Trigonal Pb2Si6CGe7 from first principles

This crystal was derived from Sn2Si6CGe7 (P3m1; itself made from SiGe by substitution) by replacing Sn by Pb.

How was it computed?
PBEsol: plane-wave DFT (our DFT code), gave the structure
PET-OMat-S: machine-learned potential, relaxed for itself

Computing times, on virtual CPUs of a shared Intel Xeon (Granite Rapids) server
Method | k-points | One run
PBEsol (our DFT code) | 9×9×1 | 1.8 min on 1 CPU
r2SCAN (VASP) | 9×9×1 | not given
PET-OMat-S | n/a | under 1 s on 1 CPU
One run is the wall time to compute the 16-atom cell from scratch, at fixed geometry with those k-points, plus any analysis of its bands, orbitals and charges, which differs between methods.

A machine-learned potential finds that this structure, once disturbed, distorts and gains at least 95 meV per atom. The density of states is a broadened average over interpolated bands, and can be 20% or more from the value at the Fermi level itself. The formation energy's elemental references include diamond-cubic C.

What does the calculation predict?
Formation energy (eV/atom): PBEsol gives 0.324, PET-OMat-S gives 0.316
Volume per atom (Å³): PBEsol gives 21.85, PET-OMat-S gives 22.72
Bulk modulus (GPa): PET-OMat-S gives 61
Density of states within 0.4 eV of E_F (states/eV per atom): PBEsol gives 0.21

It has no band gap in PBEsol. The tight-binding model GFN1-xTB has no result, as it failed a test of convergence.

What is known of its stability?
At 0 K, PET-OMat-S finds it unstable, with imaginary vibration in a supercell of 64 atoms (down to 156i cm⁻¹). In PBEsol it is unstable against its elements.

Where are the atoms?
The crystal is trigonal (P3m1). Its primitive cell in extended XYZ format, in Å:
16
Lattice="3.9048 0 0 -1.9524 3.3816 0 0 0 26.471" pbc="T T T"
C 0 2.254 19.827
Si 1.952 1.127 5.737
Si 0 2.254 2.515
Si 0 2.254 8.963
Si 1.952 1.127 19.405
Si 0 2.254 16.199
Si 0 2.254 21.728
Ge 1.952 1.127 3.324
Ge 0 2.254 0.135
Ge 1.952 1.127 9.754
Ge 0 2.254 6.544
Ge 1.952 1.127 16.992
Ge 0 2.254 13.813
Ge 1.952 1.127 22.515
Pb 1.952 1.127 12.468
Pb 1.952 1.127 25.232